Relaxed structures: Mg3CdZn2Te6

One point defect at a time was put into Mg3CdZn2Te6: Mg vacancy (site 1 of 3); Cd-on-Mg antisite (site 3 of 3). The perfect cell has 36 atoms. Its lattice was held, and the atoms relaxed.

Mg3CdZn2Te6 (Cm), relaxed in r2SCAN+rVV10:
{"group": "Cm", "cell": {"a": 19.556, "b": 4.465, "c": 8.977, "beta": 103.5}, "sites": [["Cd", "2a", 0.1626, 0, 0.5863], ["Mg", "2a", 0.0022, 0.5, 0.2486], ["Mg", "2a", 0.3328, 0.5, 0.9176], ["Mg", "2a", 0.3343, 0.5, 0.4145], ["Te", "2a", 0.0785, 0, 0.8015], ["Te", "2a", 0.0866, 0, 0.2799], ["Te", "2a", 0.2443, 0.5, 0.12], ["Te", "2a", 0.2512, 0.5, 0.6245], ["Te", "2a", 0.4185, 0, 0.9536], ["Te", "2a", 0.4224, 0, 0.4687], ["Zn", "2a", 0.0004, 0.5, 0.7562], ["Zn", "2a", 0.1659, 0, 0.0785]]}

A neutral Mg vacancy (site 1 of 3) in Mg3CdZn2Te6 (Cm), 36-atom cell, relaxed in r2SCAN:
35
Lattice="-2.0854 4.489 8.7748 9.8225 -2.2445 -0.0196 2.0854 8.978 -8.7748" pbc="T T T"
Te 9.968 6.745 -7.044
Te 6.214 9 -5.536
Cd 7.846 6.736 -5.161
Te 2.536 6.729 -4.12
Mg 4.132 9.045 -3.679
Mg 4.103 4.399 -3.638
Te 8.711 2.239 -2.488
Te 8.721 6.732 -2.48
Mg 10.341 8.997 -2.261
Mg 10.318 4.479 -2.208
Te 5.289 8.992 -1.075
Te 5.267 4.474 -1.032
Zn 6.714 2.192 -0.713
Zn 6.728 6.728 -0.705
Zn 6.724 11.285 -0.727
Te 1.504 2.263 0.391
Te 1.512 6.721 0.41
Te 1.493 11.219 0.385
Mg 3.122 0.008 0.651
Mg 3.117 8.979 0.708
Mg 3.144 4.484 0.847
Te 7.852 2.257 1.729
Te 7.841 6.725 1.745
Zn 9.307 8.972 2.128
Zn -0.485 2.272 2.183
Zn -0.485 6.74 2.196
Te 4.112 8.958 3.289
Te 3.864 4.487 3.523
Cd 5.69 2.376 3.587
Cd 5.679 6.609 3.607
Te 0.478 2.345 4.635
Te 0.465 6.609 4.648
Te 6.623 2.244 6.276
Mg 8.251 4.48 6.526
Te 3.199 4.486 7.644

A neutral Mg vacancy (site 1 of 3) in Mg3CdZn2Te6 (Cm), 36-atom cell, relaxed in PBEsol:
35
Lattice="-2.0736 4.4563 8.7164 9.7658 -2.2281 -0.0198 2.0736 8.9125 -8.7164" pbc="T T T"
Te 9.901 6.706 -6.997
Te 6.193 8.942 -5.513
Cd 7.797 6.686 -5.126
Te 2.522 6.685 -4.11
Mg 4.106 9.001 -3.663
Mg 4.062 4.348 -3.608
Te 8.649 2.217 -2.476
Te 8.667 6.691 -2.468
Mg 0.543 11.167 -2.257
Mg 10.263 4.444 -2.197
Te 5.276 8.929 -1.067
Te 5.249 4.439 -1.016
Zn 6.669 2.165 -0.707
Zn 6.697 6.678 -0.693
Zn 6.683 11.212 -0.722
Te 1.482 2.256 0.398
Te 1.494 6.661 0.426
Te 1.462 11.139 0.383
Mg 3.111 0.01 0.62
Mg 3.098 8.915 0.701
Mg 3.148 4.447 0.878
Te 7.792 2.238 1.721
Te 7.788 6.663 1.747
Zn 9.229 8.907 2.11
Zn -0.491 2.256 2.184
Zn -0.49 6.679 2.196
Te 4.096 8.886 3.278
Cd 5.647 2.376 3.562
Te 3.797 4.452 3.581
Cd 5.633 6.543 3.583
Te 0.534 2.415 4.592
Te 0.512 6.476 4.612
Te 6.576 2.231 6.227
Mg -1.54 6.677 6.48
Te 3.172 4.454 7.521

A neutral Mg vacancy (site 1 of 3) in Mg3CdZn2Te6 (Cm), 36-atom cell, relaxed in r2SCAN+rVV10:
35
Lattice="-2.0774 4.465 8.7338 9.7781 -2.2325 -0.0211 2.0774 8.93 -8.7338" pbc="T T T"
Te 9.924 6.715 -7.016
Te 6.189 8.956 -5.519
Cd 7.815 6.7 -5.139
Te 2.529 6.696 -4.104
Mg 4.117 9.008 -3.663
Mg 4.081 4.367 -3.615
Te 8.67 2.222 -2.479
Te 8.684 6.701 -2.469
Mg 10.307 8.955 -2.262
Mg 10.273 4.453 -2.203
Te 5.272 8.944 -1.069
Te 5.246 4.449 -1.021
Zn 6.675 2.168 -0.715
Zn 6.702 6.691 -0.698
Zn 6.687 11.235 -0.726
Te 1.493 2.255 0.392
Te 1.504 6.682 0.411
Te 1.48 11.158 0.383
Mg 3.111 0.009 0.634
Mg 3.104 8.931 0.704
Mg 3.137 4.459 0.856
Te 7.809 2.243 1.716
Te 7.806 6.682 1.742
Zn 9.257 8.925 2.117
Zn -0.485 2.263 2.184
Zn -0.482 6.695 2.193
Te 4.094 8.906 3.278
Te 3.809 4.462 3.541
Cd 5.66 2.377 3.567
Cd 5.647 6.558 3.588
Te 0.505 2.375 4.617
Te 0.488 6.534 4.63
Te 6.588 2.233 6.243
Mg 8.223 4.454 6.487
Te 3.163 4.462 7.56

A neutral Cd-on-Mg antisite (site 3 of 3) in Mg3CdZn2Te6 (Cm), 36-atom cell, relaxed in r2SCAN:
36
Lattice="-2.0854 4.489 8.7748 9.8225 -2.2445 -0.0196 2.0854 8.978 -8.7748" pbc="T T T"
Te 9.946 6.731 -7.046
Te 6.185 8.979 -5.491
Cd 7.839 6.734 -5.157
Te 2.504 6.735 -4.113
Mg 4.113 4.489 -3.652
Mg 4.118 8.979 -3.645
Te 8.713 2.245 -2.472
Te 8.709 6.738 -2.478
Mg 10.295 4.492 -2.208
Mg 10.301 8.978 -2.197
Te 5.274 0 -1.062
Te 5.299 4.489 -1.088
Te 5.272 8.978 -1.066
Zn 6.736 2.24 -0.701
Zn 6.735 6.739 -0.704
Zn 6.73 11.222 -0.702
Te 1.482 2.211 0.397
Te 1.482 6.767 0.397
Te 1.506 11.222 0.405
Mg 3.117 -0.006 0.718
Cd 3.112 4.489 0.707
Mg 3.118 8.984 0.716
Te 7.868 2.243 1.728
Te 7.863 6.738 1.728
Zn 9.303 -0.003 2.126
Zn 9.302 4.491 2.124
Zn 9.308 8.979 2.122
Te 4.118 4.488 3.319
Te 4.1 8.978 3.283
Cd 5.764 2.236 3.62
Cd 5.761 6.741 3.621
Te 0.417 2.244 4.664
Te 0.416 6.732 4.661
Mg 2.027 4.489 5.135
Te 6.623 2.239 6.304
Mg 8.208 4.486 6.567

A neutral Cd-on-Mg antisite (site 3 of 3) in Mg3CdZn2Te6 (Cm), 36-atom cell, relaxed in PBEsol:
36
Lattice="-2.0736 4.4563 8.7164 9.7658 -2.2281 -0.0198 2.0736 8.9125 -8.7164" pbc="T T T"
Te 9.888 6.683 -6.998
Te 6.169 8.913 -5.452
Te 6.168 4.456 -5.45
Cd 7.802 6.685 -5.122
Te 2.487 6.687 -4.102
Mg 4.095 4.456 -3.623
Mg 4.101 8.914 -3.619
Te 8.645 2.23 -2.457
Te 8.644 6.686 -2.46
Mg 10.238 4.457 -2.198
Mg 10.242 8.911 -2.188
Te 5.257 0 -1.053
Te 5.266 4.456 -1.065
Te 5.255 8.913 -1.053
Zn 6.691 2.227 -0.689
Zn 6.691 6.687 -0.691
Zn 6.691 11.14 -0.692
Te 1.47 2.205 0.401
Te 1.47 6.708 0.402
Te 1.485 11.14 0.409
Mg 3.102 -0.004 0.712
Cd 3.092 4.456 0.705
Mg 3.102 8.917 0.713
Te 7.818 2.227 1.718
Te 7.816 6.687 1.718
Zn 9.241 -0.001 2.106
Zn 9.24 4.457 2.104
Zn 9.242 8.913 2.103
Te 4.107 4.455 3.287
Cd 5.735 2.223 3.596
Cd 5.733 6.689 3.595
Te 0.412 2.227 4.616
Te 0.411 6.684 4.614
Mg 2.021 4.456 5.1
Te 6.572 2.225 6.26
Mg 8.162 4.457 6.518

A neutral Cd-on-Mg antisite (site 3 of 3) in Mg3CdZn2Te6 (Cm), 36-atom cell, relaxed in r2SCAN+rVV10:
36
Lattice="-2.0774 4.465 8.7338 9.7781 -2.2325 -0.0211 2.0774 8.93 -8.7338" pbc="T T T"
Te 9.903 6.695 -7.016
Te 6.16 8.931 -5.463
Cd 7.81 6.697 -5.135
Te 2.49 6.699 -4.099
Mg 4.095 4.465 -3.632
Mg 4.1 8.931 -3.627
Te 8.671 2.233 -2.46
Te 8.667 6.702 -2.466
Mg 10.25 4.468 -2.201
Mg 10.256 8.93 -2.19
Te 5.252 0.001 -1.057
Te 5.275 4.465 -1.081
Te 5.25 8.93 -1.06
Zn 6.702 2.229 -0.697
Zn 6.701 6.702 -0.7
Zn 6.697 11.162 -0.699
Te 1.474 2.2 0.395
Te 1.475 6.73 0.396
Te 1.498 11.162 0.404
Mg 3.105 -0.005 0.715
Cd 3.099 4.465 0.705
Mg 3.105 8.935 0.713
Te 7.833 2.232 1.716
Te 7.828 6.701 1.716
Zn 9.258 -0.003 2.112
Zn 9.258 4.467 2.11
Zn 9.263 8.931 2.107
Te 4.101 4.464 3.305
Te 4.082 8.929 3.27
Cd 5.744 2.225 3.6
Cd 5.741 6.705 3.602
Te 0.412 2.232 4.637
Te 0.412 6.696 4.635
Mg 2.017 4.464 5.112
Te 6.589 2.227 6.274
Mg 8.171 4.463 6.532
